Relaxed structures: HfNi2Si2

In HfNi2Si2, every Ni atom was replaced by Co or Mo. Each began in the structure of HfNi2Si2, and the atoms and the lattice relaxed within its symmetry.

HfCo2Si2 (I4/mmm), relaxed in PBE (VASP):
{"group": "I4/mmm", "cell": {"a": 3.728, "c": 9.605}, "sites": [["Co", "4d", 0, 0.5, 0.25], ["Hf", "2a", 0, 0, 0], ["Si", "4e", 0, 0, 0.3789]]}

HfMo2Si2 (I4/mmm), held on the lattice of HfNi2Si2, relaxed in PBE (VASP):
{"group": "I4/mmm", "cell": {"a": 3.752, "c": 9.689}, "sites": [["Hf", "2a", 0, 0, 0], ["Mo", "4d", 0, 0.5, 0.25], ["Si", "4e", 0, 0, 0.3938]]}
